Relaxed structures: Ca2LaAlN

In Ca2LaAlN, a fraction x of the Al atoms was replaced by Ga. Every composition used one cell of 15 atoms with 3 of these sites, and the atoms and the lattice relaxed.

Ca2LaAlN (Cmmm), relaxed in PBEsol:
{"group": "Cmmm", "cell": {"a": 6.851, "b": 6.865, "c": 5.024}, "sites": [["Al", "2b", 0, 0.5, 0], ["Ca", "4f", 0.25, 0.25, 0.5], ["La", "2a", 0, 0, 0], ["N", "2d", 0, 0, 0.5]]}

Ca2LaAlN (Cmmm), relaxed in HSE06:
{"group": "Cmmm", "cell": {"a": 7.021, "b": 7.03, "c": 4.998}, "sites": [["Al", "2b", 0, 0.5, 0], ["Ca", "4f", 0.25, 0.25, 0.5], ["La", "2a", 0, 0, 0], ["N", "2d", 0, 0, 0.5]]}

Ca6La3Al2GaN3 (C2/m), relaxed in r2SCAN:
{"group": "C2/m", "cell": {"a": 12.245, "b": 6.932, "c": 8.583, "beta": 91.43}, "sites": [["Al", "4i", 0.1671, 0, 0.8345], ["Ca", "4f", 0.25, 0.25, 0.5], ["Ca", "8j", 0.0845, 0.25, 0.1665], ["Ga", "2d", 0, 0.5, 0.5], ["La", "2c", 0, 0, 0.5], ["La", "4i", 0.1644, 0.5, 0.8301], ["N", "2b", 0, 0.5, 0], ["N", "4i", 0.1667, 0, 0.334]]}

Ca6La3Al2GaN3 (C2/m), relaxed in HSE06:
{"group": "C2/m", "cell": {"a": 12.211, "b": 6.994, "c": 8.606, "beta": 90.51}, "sites": [["Al", "4i", 0.1671, 0, 0.8336], ["Ca", "4f", 0.25, 0.25, 0.5], ["Ca", "8j", 0.0839, 0.25, 0.1667], ["Ga", "2d", 0, 0.5, 0.5], ["La", "2c", 0, 0, 0.5], ["La", "4i", 0.1655, 0.5, 0.8317], ["N", "2b", 0, 0.5, 0], ["N", "4i", 0.1666, 0, 0.3338]]}

Ca6La3AlGa2N3 (C2/m), relaxed in r2SCAN:
{"group": "C2/m", "cell": {"a": 12.232, "b": 6.896, "c": 8.556, "beta": 91.76}, "sites": [["Al", "2d", 0, 0.5, 0.5], ["Ca", "4f", 0.25, 0.25, 0.5], ["Ca", "8j", 0.0817, 0.25, 0.1671], ["Ga", "4i", 0.1659, 0, 0.8317], ["La", "2c", 0, 0, 0.5], ["La", "4i", 0.1694, 0.5, 0.837], ["N", "2b", 0, 0.5, 0], ["N", "4i", 0.1666, 0, 0.3326]]}

Ca6La3AlGa2N3 (C2/m), relaxed in HSE06:
{"group": "C2/m", "cell": {"a": 12.202, "b": 6.964, "c": 8.586, "beta": 90.77}, "sites": [["Al", "2d", 0, 0.5, 0.5], ["Ca", "4f", 0.25, 0.25, 0.5], ["Ca", "8j", 0.0825, 0.25, 0.1668], ["Ga", "4i", 0.1661, 0, 0.8328], ["La", "2c", 0, 0, 0.5], ["La", "4i", 0.1682, 0.5, 0.8353], ["N", "2b", 0, 0.5, 0], ["N", "4i", 0.1667, 0, 0.3328]]}

Ca2LaGaN (Cmmm), relaxed in PBEsol:
{"group": "Cmmm", "cell": {"a": 6.768, "b": 6.778, "c": 5.023}, "sites": [["Ca", "4f", 0.25, 0.25, 0.5], ["Ga", "2b", 0, 0.5, 0], ["La", "2a", 0, 0, 0], ["N", "2d", 0, 0, 0.5]]}
